Relaxed structures from a DFT study of interstitial Fe in C (Fd-3m); neutral

They can include metastable forms, forms that only their symmetry keeps from distorting, and reference structures, such as a clean host or a free molecule. Many lattices were held, and may come from another functional.

A supercell with the defect (64 C and 1 Fe atoms, net moment 2 μB), relaxed in r2SCAN:
65
Lattice="0 0 7.1222 0 -7.1222 0 7.1222 0 0" pbc="T T T"
C 5.77 -1.354 0.4
C 2.231 -1.323 0.441
C 3.993 -6.66 0.461
C 2.28 -4.854 0.487
C 5.68 -4.792 0.55
C 0.455 -3.075 0.473
C 3.995 -3.092 0.45
C 0.605 -6.576 0.617
C 3.113 -2.21 1.332
C 6.677 -2.21 1.33
C 4.906 -0.437 1.31
C 3.12 -5.777 1.369
C 6.703 -5.769 1.444
C 1.343 -3.985 1.357
C 4.871 -3.946 1.395
C 1.359 -0.453 1.354
C 2.239 -6.673 2.242
C 5.79 -6.69 2.23
C 3.995 -4.891 2.249
C 2.229 -3.105 2.237
C 5.784 -3.101 2.24
C 0.442 -1.344 2.212
C 4.01 -1.331 2.212
C 0.455 -4.868 2.266
C 1.352 -5.789 3.124
C 4.872 -5.797 3.105
C 3.113 -4.009 3.132
C 6.677 -4.012 3.131
C 1.329 -2.228 3.114
C 4.893 -2.242 3.099
C 6.681 -0.483 3.083
C 3.107 -0.445 3.104
C 0.474 -6.714 3.954
C 3.969 -6.691 3.982
C 2.231 -4.901 4.018
C 5.77 -4.942 3.988
C 0.442 -3.13 3.998
C 4.01 -3.129 4.011
C 5.769 -1.387 3.955
C 2.226 -1.341 4.001
C 6.577 -5.995 4.713
C 4.782 -0.531 4.811
C 3.117 -5.789 4.903
C 1.359 -3.988 4.889
C 4.906 -4.031 4.904
C 6.681 -2.258 4.858
C 3.107 -2.238 4.896
C 1.343 -0.451 4.89
C 5.813 -6.997 5.467
C 0.474 -1.388 5.75
C 2.236 -6.666 5.797
C 3.993 -4.881 5.804
C 2.239 -3.099 5.79
C 5.79 -3.112 5.774
C 3.969 -1.359 5.773
C 0.605 -4.724 5.888
C 6.578 -0.628 6.469
Fe 6.582 -5.908 6.556
C 1.453 -5.728 6.736
C 3.12 -3.973 6.687
C 6.703 -3.898 6.695
C 1.352 -2.218 6.675
C 4.872 -2.237 6.667
C 3.117 -0.438 6.675
C 4.775 -5.659 6.805

A supercell with the defect (216 C and 1 Fe atoms, net moment 2 μB), relaxed in r2SCAN:
217
Lattice="0 0 10.6834 0 -10.6834 0 10.6834 0 0" pbc="T T T"
C 2.234 -4.884 0.448
C 5.781 -4.889 0.445
C 9.347 -4.889 0.446
C 0.448 -3.117 0.434
C 4.007 -3.112 0.443
C 7.552 -3.128 0.433
C 9.324 -1.364 0.389
C 2.231 -1.337 0.438
C 5.784 -1.335 0.44
C 4.013 -10.234 0.45
C 7.547 -10.225 0.458
C 5.782 -8.45 0.452
C 2.297 -8.411 0.491
C 4.022 -6.659 0.452
C 7.552 -6.651 0.457
C 0.456 -6.626 0.489
C 0.612 -10.124 0.623
C 9.249 -8.347 0.555
C 4.901 -7.558 1.345
C 3.122 -5.775 1.341
C 6.668 -5.771 1.34
C 1.337 -3.998 1.335
C 4.895 -4 1.334
C 8.452 -4.003 1.33
C 3.118 -2.224 1.332
C 6.675 -2.225 1.326
C 10.236 -2.222 1.31
C 4.898 -0.444 1.336
C 8.466 -0.437 1.31
C 3.147 -9.335 1.363
C 6.658 -9.343 1.356
C 10.266 -9.317 1.449
C 1.351 -7.539 1.364
C 8.43 -7.496 1.406
C 10.239 -5.757 1.361
C 1.364 -0.453 1.359
C 5.78 -10.235 2.234
C 9.354 -10.241 2.24
C 4.022 -8.451 2.244
C 2.235 -6.66 2.242
C 5.786 -6.67 2.233
C 0.447 -4.88 2.236
C 4.008 -4.889 2.228
C 7.564 -4.888 2.228
C 2.227 -3.112 2.222
C 5.786 -3.112 2.221
C 9.347 -3.112 2.212
C 0.443 -1.337 2.218
C 4.008 -1.334 2.223
C 7.572 -1.333 2.21
C 2.254 -10.234 2.252
C 0.456 -8.414 2.277
C 7.552 -8.445 2.252
C 9.343 -6.638 2.265
C 1.348 -9.34 3.137
C 4.898 -9.346 3.128
C 8.452 -9.346 3.123
C 3.122 -7.561 3.128
C 6.668 -7.562 3.132
C 10.239 -7.541 3.146
C 1.338 -5.776 3.127
C 4.896 -5.783 3.12
C 8.454 -5.769 3.134
C 3.116 -4.003 3.115
C 6.673 -4.003 3.112
C 10.238 -4 3.113
C 1.334 -2.228 3.109
C 4.895 -2.226 3.11
C 8.457 -2.227 3.102
C 10.239 -0.453 3.117
C 3.128 -0.444 3.125
C 6.677 -0.446 3.107
C 0.448 -10.242 4.007
C 4.01 -10.239 4.01
C 7.561 -10.242 4.001
C 2.234 -8.455 4.019
C 5.781 -8.458 4.013
C 9.347 -8.456 4.013
C 0.447 -6.667 4.022
C 4.008 -6.675 4.013
C 7.564 -6.674 4.015
C 2.228 -4.893 4.009
C 5.786 -4.897 4.006
C 9.345 -4.893 4.01
C 0.445 -3.122 3.996
C 4.006 -3.117 4.002
C 7.564 -3.119 3.995
C 2.228 -1.338 4
C 5.785 -1.339 3.996
C 9.346 -1.346 3.995
C 3.123 -9.351 4.899
C 6.666 -9.353 4.89
C 10.236 -9.356 4.894
C 1.337 -7.568 4.904
C 4.895 -7.569 4.903
C 8.452 -7.573 4.9
C 3.116 -5.788 4.9
C 6.673 -5.79 4.899
C 10.238 -5.789 4.902
C 1.335 -4.01 4.892
C 4.893 -4.01 4.893
C 8.454 -4.016 4.886
C 3.114 -2.23 4.89
C 6.67 -2.233 4.882
C 10.236 -2.245 4.876
C 1.338 -0.454 4.887
C 8.45 -0.458 4.88
C 4.891 -0.449 4.888
C 9.34 -10.259 5.764
C 2.235 -10.244 5.777
C 5.771 -10.247 5.772
C 0.448 -8.469 5.786
C 4.007 -8.46 5.79
C 7.552 -8.469 5.774
C 2.227 -6.681 5.791
C 5.786 -6.682 5.79
C 9.347 -6.69 5.791
C 0.445 -4.906 5.781
C 4.006 -4.901 5.786
C 7.564 -4.907 5.783
C 2.226 -3.123 5.78
C 5.782 -3.124 5.779
C 9.342 -3.142 5.761
C 0.444 -1.364 5.755
C 7.555 -1.351 5.765
C 4.004 -1.342 5.778
C 8.425 -9.369 6.645
C 8.444 -2.269 6.633
C 6.644 -0.458 6.647
C 10.239 -0.496 6.621
C 1.348 -9.362 6.661
C 4.893 -9.352 6.675
C 3.118 -7.571 6.679
C 6.675 -7.577 6.678
C 10.236 -7.593 6.681
C 1.334 -5.793 6.675
C 4.895 -5.793 6.677
C 8.457 -5.801 6.676
C 3.114 -4.012 6.673
C 6.67 -4.02 6.669
C 10.236 -4.027 6.658
C 1.335 -2.24 6.663
C 4.887 -2.235 6.667
C 3.119 -0.452 6.67
C 0.472 -10.288 7.498
C 7.516 -10.264 7.525
C 9.325 -8.513 7.539
C 0.444 -3.147 7.539
C 9.324 -1.409 7.493
C 4.005 -10.242 7.564
C 2.231 -8.465 7.565
C 5.784 -8.463 7.568
C 0.443 -6.684 7.566
C 4.008 -6.68 7.569
C 7.572 -6.693 7.57
C 2.228 -4.903 7.564
C 5.784 -4.906 7.564
C 9.346 -4.908 7.556
C 4.003 -3.124 7.561
C 7.555 -3.138 7.552
C 2.233 -1.344 7.558
C 5.768 -1.349 7.554
C 10.128 -9.576 8.259
C 1.364 -7.544 8.45
C 10.239 -5.786 8.449
C 1.338 -4.016 8.449
C 8.45 -4.022 8.445
C 6.644 -2.255 8.445
C 10.239 -2.281 8.407
C 1.343 -0.46 8.443
C 8.328 -0.549 8.353
C 6.668 -9.357 8.455
C 3.121 -9.347 8.458
C 4.898 -7.567 8.459
C 8.466 -7.592 8.465
C 3.128 -5.778 8.458
C 6.677 -5.795 8.457
C 4.891 -4.015 8.454
C 3.119 -2.233 8.451
C 4.891 -0.45 8.453
C 9.365 -10.577 9.009
C 5.781 -10.241 9.345
C 9.354 -6.663 9.345
C 0.448 -4.896 9.344
C 4.01 -4.893 9.347
C 7.561 -4.902 9.344
C 2.235 -3.126 9.342
C 5.771 -3.13 9.339
C 9.34 -3.138 9.327
C 0.472 -1.404 9.298
C 7.516 -1.378 9.322
C 4.005 -1.338 9.344
C 2.239 -10.23 9.356
C 4.013 -8.452 9.352
C 7.547 -8.445 9.361
C 2.254 -6.65 9.352
C 5.78 -6.669 9.351
C 0.612 -8.28 9.462
C 10.128 -0.643 10.01
Fe 10.142 -9.483 10.103
C 4.898 -9.345 10.241
C 6.658 -7.547 10.243
C 1.348 -5.766 10.246
C 4.898 -5.775 10.24
C 8.452 -5.779 10.24
C 3.123 -4.004 10.235
C 6.666 -4.013 10.233
C 10.236 -4.009 10.23
C 8.425 -2.258 10.217
C 1.348 -2.242 10.224
C 4.893 -2.227 10.234
C 3.121 -0.445 10.239
C 6.668 -0.447 10.229
C 1.461 -9.284 10.302
C 3.147 -7.54 10.251
C 10.266 -7.454 10.269
C 8.334 -9.218 10.368

A supercell with the defect (64 C and 1 Fe atoms, net moment 2 μB), relaxed in HSE06 with r2SCAN's correction to the forces for the k-mesh:
65
Lattice="0 0 7.0868 0 -7.0868 0 7.0868 0 0" pbc="T T T"
C 3.969 -6.638 0.45
C 3.971 -3.087 0.439
C 5.738 -1.358 0.392
C 2.217 -1.328 0.429
C 2.264 -4.841 0.474
C 5.65 -4.774 0.54
C 0.451 -3.071 0.461
C 0.591 -6.564 0.595
C 1.332 -3.974 1.34
C 3.092 -2.207 1.318
C 6.638 -2.208 1.317
C 1.348 -0.463 1.34
C 4.877 -0.443 1.297
C 3.099 -5.757 1.352
C 6.661 -5.745 1.428
C 4.838 -3.932 1.382
C 2.224 -6.65 2.219
C 5.757 -6.665 2.211
C 0.451 -4.854 2.244
C 3.971 -4.876 2.228
C 2.215 -3.099 2.216
C 5.753 -3.094 2.22
C 0.437 -1.347 2.192
C 3.987 -1.333 2.192
C 1.341 -5.768 3.098
C 4.843 -5.775 3.081
C 3.092 -3.997 3.107
C 6.638 -3.998 3.107
C 1.318 -2.224 3.091
C 4.864 -2.238 3.077
C 3.087 -0.451 3.08
C 6.643 -0.486 3.062
C 0.471 -6.69 3.923
C 5.738 -1.386 3.928
C 3.947 -6.665 3.953
C 2.217 -4.885 3.986
C 5.738 -4.923 3.957
C 0.437 -3.122 3.967
C 3.987 -3.122 3.981
C 2.213 -1.343 3.971
C 6.548 -5.961 4.683
C 6.643 -2.252 4.828
C 4.756 -0.536 4.778
C 3.098 -5.767 4.87
C 1.348 -3.974 4.852
C 4.877 -4.017 4.871
C 3.087 -2.235 4.863
C 1.333 -0.456 4.858
C 5.783 -6.966 5.436
C 5.757 -3.104 5.736
C 0.471 -1.392 5.712
C 3.947 -1.361 5.736
C 2.222 -6.643 5.758
C 3.969 -4.865 5.763
C 0.591 -4.72 5.837
C 2.224 -3.096 5.751
C 6.548 -0.632 6.441
Fe 6.545 -5.882 6.519
C 3.099 -3.962 6.644
C 1.341 -2.217 6.634
C 4.843 -2.233 6.626
C 3.098 -0.445 6.634
C 1.44 -5.709 6.692
C 6.662 -3.886 6.656
C 4.747 -5.641 6.76

A supercell with the defect (64 C and 1 Fe atoms, net moment 2 μB), relaxed in PBEsol with r2SCAN's correction to the forces for the k-mesh:
65
Lattice="0 0 7.1099 0 -7.1099 0 7.1099 0 0" pbc="T T T"
C 3.983 -6.662 0.45
C 3.985 -3.097 0.44
C 5.758 -1.36 0.394
C 2.224 -1.333 0.431
C 2.272 -4.856 0.476
C 5.665 -4.793 0.539
C 0.451 -3.081 0.463
C 0.605 -6.576 0.61
C 1.336 -3.987 1.345
C 3.102 -2.215 1.322
C 6.66 -2.215 1.321
C 1.352 -0.465 1.344
C 4.893 -0.445 1.302
C 3.11 -5.776 1.357
C 6.685 -5.769 1.431
C 4.855 -3.946 1.386
C 2.232 -6.672 2.227
C 5.776 -6.688 2.217
C 3.985 -4.892 2.235
C 2.223 -3.109 2.223
C 5.772 -3.105 2.227
C 0.439 -1.353 2.2
C 4 -1.338 2.199
C 0.451 -4.869 2.251
C 1.345 -5.786 3.108
C 4.86 -5.794 3.092
C 3.102 -4.01 3.117
C 6.66 -4.011 3.117
C 1.322 -2.231 3.101
C 4.879 -2.245 3.087
C 3.096 -0.453 3.089
C 6.665 -0.488 3.073
C 0.472 -6.711 3.938
C 5.757 -1.391 3.941
C 3.958 -6.687 3.965
C 2.224 -4.901 3.999
C 5.758 -4.938 3.972
C 0.439 -3.132 3.979
C 4 -3.133 3.994
C 2.22 -1.348 3.984
C 6.563 -5.985 4.701
C 6.665 -2.259 4.843
C 4.765 -0.538 4.794
C 3.107 -5.786 4.884
C 1.352 -3.988 4.867
C 4.893 -4.03 4.887
C 3.096 -2.242 4.879
C 1.337 -0.458 4.874
C 5.797 -6.991 5.451
C 0.472 -1.394 5.731
C 2.229 -6.665 5.776
C 3.983 -4.882 5.78
C 2.232 -3.105 5.77
C 5.776 -3.115 5.754
C 3.958 -1.367 5.755
C 0.605 -4.722 5.866
Fe 6.572 -5.901 6.541
C 6.563 -0.631 6.457
C 4.86 -2.24 6.648
C 1.444 -5.73 6.712
C 3.11 -3.975 6.666
C 6.685 -3.901 6.673
C 1.345 -2.224 6.656
C 3.107 -0.447 6.656
C 4.761 -5.659 6.783
